Relaxed structures: Bi

The crystal structure of Bi was changed from Pm-3m to fcc, C2/m, R-3m or P21/m. The composition was held, and the atoms and the lattice relaxed within each structure's symmetry.

Bi (Fm-3m), unstable to distortion according to a learned potential, relaxed in r2SCAN (VASP):
{"group": "Fm-3m", "cell": {"a": 5.003}, "sites": [["Bi", "4a", 0, 0, 0]]}

Bi (C2/m), unstable to distortion according to a learned potential, relaxed in PBE (Quantum ESPRESSO):
{"group": "C2/m", "cell": {"a": 7.073, "b": 6.176, "c": 3.397, "beta": 113.3}, "sites": [["Bi", "4i", 0.2459, 0, 0.1527]]}
